Relaxed structures: La3MnAlS7

In La3MnAlS7, one Mn atom in 4 was replaced by Zn or Ga. All runs used one cell of 48 atoms, in which the atoms and the lattice relaxed.

La3MnAlS7 (P63), spin-polarized, not the ground state, relaxed in PBEsol:
{"group": "P6_3", "cell": {"a": 10.118, "c": 5.961}, "sites": [["Al", "2b", "1/3", "2/3", 0.9167], ["La", "6c", 0.1392, 0.374, 0.4975], ["Mn", "2a", 0, 0, 0.2673], ["S", "2b", "1/3", "2/3", 0.288], ["S", "6c", 0.0883, 0.2351, 0.0305], ["S", "6c", 0.099, 0.5817, 0.7703]]}

La3MnAlS7 (P63), spin-polarized, not the ground state, relaxed in r2SCAN0:
{"group": "P6_3", "cell": {"a": 10.233, "c": 6.108}, "sites": [["Al", "2b", "1/3", "2/3", 0.9135], ["La", "6c", 0.1392, 0.376, 0.4932], ["Mn", "2a", 0, 0, 0.279], ["S", "2b", "1/3", "2/3", 0.276], ["S", "6c", 0.0891, 0.2362, 0.0389], ["S", "6c", 0.1037, 0.5838, 0.7674]]}

Zn substituting for Mn in La3MnAlS7 (P63), 1 in 4, spin-polarized, not the ground state, relaxed in PBEsol:
{"group": "P3", "cell": {"a": 10.104, "c": 11.935}, "sites": [["Al", "1b", "1/3", "2/3", 0.2918], ["Al", "1b", "1/3", "2/3", 0.7919], ["Al", "1c", "2/3", "1/3", 0.0424], ["Al", "1c", "2/3", "1/3", 0.5419], ["La", "3d", 0.1398, 0.766, 0.0012], ["La", "3d", 0.1406, 0.7662, 0.5013], ["La", "3d", 0.3737, 0.1397, 0.2515], ["La", "3d", 0.374, 0.1404, 0.7522], ["Mn", "1a", 0, 0, 0.1205], ["Mn", "1a", 0, 0, 0.6133], ["Mn", "1a", 0, 0, 0.8665], ["S", "1b", "1/3", "2/3", 0.1064], ["S", "1b", "1/3", "2/3", 0.6065], ["S", "1c", "2/3", "1/3", 0.3566], ["S", "1c", "2/3", "1/3", 0.857], ["S", "3d", 0.089, 0.8531, 0.2339], ["S", "3d", 0.0893, 0.8539, 0.7335], ["S", "3d", 0.0985, 0.5176, 0.865], ["S", "3d", 0.0986, 0.5179, 0.3649], ["S", "3d", 0.2352, 0.0895, 0.4831], ["S", "3d", 0.2354, 0.0891, 0.9841], ["S", "3d", 0.5174, 0.4189, 0.1153], ["S", "3d", 0.5178, 0.4193, 0.615], ["Zn", "1a", 0, 0, 0.3681]]}

Zn substituting for Mn in La3MnAlS7 (P63), 1 in 4, spin-polarized, not the ground state, relaxed in r2SCAN:
{"group": "P3", "cell": {"a": 10.229, "c": 12.235}, "sites": [["Al", "1b", "1/3", "2/3", 0.2934], ["Al", "1b", "1/3", "2/3", 0.7933], ["Al", "1c", "2/3", "1/3", 0.0439], ["Al", "1c", "2/3", "1/3", 0.5432], ["La", "3d", 0.14, 0.7645, 0.0039], ["La", "3d", 0.1406, 0.7647, 0.5032], ["La", "3d", 0.3747, 0.1399, 0.2536], ["La", "3d", 0.3758, 0.1403, 0.7546], ["Mn", "1a", 0, 0, 0.1154], ["Mn", "1a", 0, 0, 0.6102], ["Mn", "1a", 0, 0, 0.8621], ["S", "1b", "1/3", "2/3", 0.1119], ["S", "1b", "1/3", "2/3", 0.6118], ["S", "1c", "2/3", "1/3", 0.3618], ["S", "1c", "2/3", "1/3", 0.8623], ["S", "3d", 0.0892, 0.8547, 0.2301], ["S", "3d", 0.0894, 0.8549, 0.7291], ["S", "3d", 0.1025, 0.5201, 0.3662], ["S", "3d", 0.1026, 0.5201, 0.8663], ["S", "3d", 0.2327, 0.089, 0.4776], ["S", "3d", 0.2346, 0.0893, 0.9798], ["S", "3d", 0.52, 0.4174, 0.6162], ["S", "3d", 0.52, 0.4176, 0.1165], ["Zn", "1a", 0, 0, 0.3656]]}

Zn substituting for Mn in La3MnAlS7 (P63), 1 in 4, spin-polarized, not the ground state, relaxed in r2SCAN0:
{"group": "P3", "cell": {"a": 10.224, "c": 12.207}, "sites": [["Al", "1b", "1/3", "2/3", 0.2932], ["Al", "1b", "1/3", "2/3", 0.793], ["Al", "1c", "2/3", "1/3", 0.0438], ["Al", "1c", "2/3", "1/3", 0.5429], ["La", "3d", 0.1394, 0.7635, 0.0038], ["La", "3d", 0.1399, 0.7639, 0.5025], ["La", "3d", 0.3748, 0.1393, 0.2533], ["La", "3d", 0.3762, 0.1396, 0.7543], ["Mn", "1a", 0, 0, 0.1143], ["Mn", "1a", 0, 0, 0.6097], ["Mn", "1a", 0, 0, 0.8613], ["S", "1b", "1/3", "2/3", 0.112], ["S", "1b", "1/3", "2/3", 0.6116], ["S", "1c", "2/3", "1/3", 0.3617], ["S", "1c", "2/3", "1/3", 0.8624], ["S", "3d", 0.0889, 0.8534, 0.2317], ["S", "3d", 0.0894, 0.8533, 0.7299], ["S", "3d", 0.1033, 0.5201, 0.366], ["S", "3d", 0.1035, 0.5201, 0.8663], ["S", "3d", 0.2331, 0.0886, 0.4776], ["S", "3d", 0.2362, 0.0893, 0.9809], ["S", "3d", 0.5199, 0.4164, 0.616], ["S", "3d", 0.52, 0.4168, 0.1163], ["Zn", "1a", 0, 0, 0.3648]]}

Zn substituting for Mn in La3MnAlS7 (P63), 1 in 4, spin-polarized, not the ground state, relaxed in HSE06:
{"group": "P3", "cell": {"a": 10.21, "c": 12.218}, "sites": [["Al", "1b", "1/3", "2/3", 0.2935], ["Al", "1b", "1/3", "2/3", 0.7933], ["Al", "1c", "2/3", "1/3", 0.044], ["Al", "1c", "2/3", "1/3", 0.5432], ["La", "3d", 0.1394, 0.7638, 0.004], ["La", "3d", 0.1399, 0.764, 0.5029], ["La", "3d", 0.3746, 0.1393, 0.2535], ["La", "3d", 0.3759, 0.1396, 0.7546], ["Mn", "1a", 0, 0, 0.114], ["Mn", "1a", 0, 0, 0.6092], ["Mn", "1a", 0, 0, 0.8608], ["S", "1b", "1/3", "2/3", 0.1117], ["S", "1b", "1/3", "2/3", 0.6114], ["S", "1c", "2/3", "1/3", 0.3614], ["S", "1c", "2/3", "1/3", 0.8621], ["S", "3d", 0.0892, 0.8535, 0.2303], ["S", "3d", 0.0895, 0.8536, 0.729], ["S", "3d", 0.1028, 0.5193, 0.3669], ["S", "3d", 0.103, 0.5194, 0.8671], ["S", "3d", 0.2336, 0.089, 0.477], ["S", "3d", 0.2361, 0.0894, 0.9797], ["S", "3d", 0.5192, 0.4162, 0.6169], ["S", "3d", 0.5193, 0.4166, 0.1172], ["Zn", "1a", 0, 0, 0.3643]]}

Ga substituting for Mn in La3MnAlS7 (P63), 1 in 4, spin-polarized, not the ground state, relaxed in PBEsol:
{"group": "P3", "cell": {"a": 10.14, "c": 11.824}, "sites": [["Al", "1b", "1/3", "2/3", 0.2911], ["Al", "1b", "1/3", "2/3", 0.7913], ["Al", "1c", "2/3", "1/3", 0.0417], ["Al", "1c", "2/3", "1/3", 0.5408], ["Ga", "1a", 0, 0, 0.3653], ["La", "3d", 0.1375, 0.7649, 0.999], ["La", "3d", 0.1391, 0.7645, 0.5015], ["La", "3d", 0.3732, 0.1383, 0.7538], ["La", "3d", 0.3737, 0.1368, 0.2486], ["Mn", "1a", 0, 0, 0.1007], ["Mn", "1a", 0, 0, 0.6351], ["Mn", "1a", 0, 0, 0.8671], ["S", "1b", "1/3", "2/3", 0.1042], ["S", "1b", "1/3", "2/3", 0.6047], ["S", "1c", "2/3", "1/3", 0.3538], ["S", "1c", "2/3", "1/3", 0.8552], ["S", "3d", 0.0846, 0.8538, 0.2389], ["S", "3d", 0.0891, 0.8506, 0.7376], ["S", "3d", 0.0993, 0.5171, 0.8643], ["S", "3d", 0.0995, 0.5171, 0.3644], ["S", "3d", 0.2289, 0.0864, 0.4815], ["S", "3d", 0.2374, 0.0881, 0.9871], ["S", "3d", 0.5153, 0.4163, 0.114], ["S", "3d", 0.5171, 0.4172, 0.6144]]}
